Relaxed structures: HfSn3O8

In HfSn3O8, one Sn atom in 6 (site 2 of 3) was replaced by V, Zr or Pd. All runs used one cell of 24 atoms, in which the atoms and the lattice relaxed.

V substituting for Sn (site 2 of 3) in HfSn3O8 (Pmmm), 1 in 6, spin-polarized, relaxed in r2SCAN (VASP):
{"group": "Cmmm", "cell": {"a": 6.364, "b": 13.443, "c": 6.695}, "sites": [["Hf", "4e", 0.25, 0.25, 0], ["O", "4k", 0, 0, 0.2942], ["O", "4l", 0, 0.5, 0.3063], ["O", "8n", 0, 0.2545, 0.1953], ["O", "8p", 0.2369, 0.0944, 0], ["O", "8q", 0.2463, 0.1523, 0.5], ["Sn", "2b", 0, 0.5, 0], ["Sn", "4h", 0.2472, 0, 0.5], ["Sn", "4j", 0, 0.252, 0.5], ["V", "2a", 0, 0, 0]]}

V substituting for Sn (site 2 of 3) in HfSn3O8 (Pmmm), 1 in 6, spin-polarized, relaxed in PBEsol (VASP):
{"group": "Cmmm", "cell": {"a": 6.367, "b": 13.442, "c": 6.702}, "sites": [["Hf", "4e", 0.25, 0.25, 0], ["O", "4k", 0, 0, 0.2936], ["O", "4l", 0, 0.5, 0.3068], ["O", "8n", 0, 0.2553, 0.1944], ["O", "8p", 0.2341, 0.0942, 0], ["O", "8q", 0.2457, 0.1525, 0.5], ["Sn", "2b", 0, 0.5, 0], ["Sn", "4h", 0.2466, 0, 0.5], ["Sn", "4j", 0, 0.2524, 0.5], ["V", "2a", 0, 0, 0]]}

Zr substituting for Sn (site 2 of 3) in HfSn3O8 (Pmmm), 1 in 6, relaxed in r2SCAN (VASP):
{"group": "Cmmm", "cell": {"a": 6.424, "b": 13.579, "c": 6.783}, "sites": [["Hf", "4e", 0.25, 0.25, 0], ["O", "4k", 0, 0, 0.3076], ["O", "4l", 0, 0.5, 0.3058], ["O", "8n", 0, 0.2483, 0.1948], ["O", "8p", 0.2457, 0.4023, 0], ["O", "8q", 0.2494, 0.3473, 0.5], ["Sn", "2b", 0, 0.5, 0], ["Sn", "4h", 0.2498, 0.5, 0.5], ["Sn", "4j", 0, 0.2497, 0.5], ["Zr", "2a", 0, 0, 0]]}

Zr substituting for Sn (site 2 of 3) in HfSn3O8 (Pmmm), 1 in 6, relaxed in PBEsol (VASP):
{"group": "Cmmm", "cell": {"a": 6.423, "b": 13.587, "c": 6.786}, "sites": [["Hf", "4e", 0.25, 0.25, 0], ["O", "4k", 0, 0, 0.3069], ["O", "4l", 0, 0.5, 0.306], ["O", "8n", 0, 0.2485, 0.1939], ["O", "8p", 0.2469, 0.4023, 0], ["O", "8q", 0.2496, 0.3472, 0.5], ["Sn", "2b", 0, 0.5, 0], ["Sn", "4h", 0.2498, 0, 0.5], ["Sn", "4j", 0, 0.2498, 0.5], ["Zr", "2a", 0, 0, 0]]}

Pd substituting for Sn (site 2 of 3) in HfSn3O8 (Pmmm), 1 in 6, relaxed in r2SCAN (VASP):
{"group": "Cmmm", "cell": {"a": 6.396, "b": 13.475, "c": 6.704}, "sites": [["Hf", "4e", 0.25, 0.25, 0], ["O", "4k", 0, 0, 0.3019], ["O", "4l", 0, 0.5, 0.306], ["O", "8n", 0, 0.2536, 0.1943], ["O", "8p", 0.2435, 0.0954, 0], ["O", "8q", 0.2486, 0.1527, 0.5], ["Pd", "2a", 0, 0, 0], ["Sn", "2b", 0, 0.5, 0], ["Sn", "4h", 0.2496, 0, 0.5], ["Sn", "4j", 0, 0.2505, 0.5]]}

Pd substituting for Sn (site 2 of 3) in HfSn3O8 (Pmmm), 1 in 6, relaxed in PBEsol (VASP):
{"group": "Cmmm", "cell": {"a": 6.402, "b": 13.469, "c": 6.703}, "sites": [["Hf", "4e", 0.25, 0.25, 0], ["O", "4k", 0, 0, 0.3007], ["O", "4l", 0, 0.5, 0.3064], ["O", "8n", 0, 0.2542, 0.1935], ["O", "8p", 0.2415, 0.0953, 0], ["O", "8q", 0.2481, 0.1529, 0.5], ["Pd", "2a", 0, 0, 0], ["Sn", "2b", 0, 0.5, 0], ["Sn", "4h", 0.2491, 0, 0.5], ["Sn", "4j", 0, 0.2509, 0.5]]}
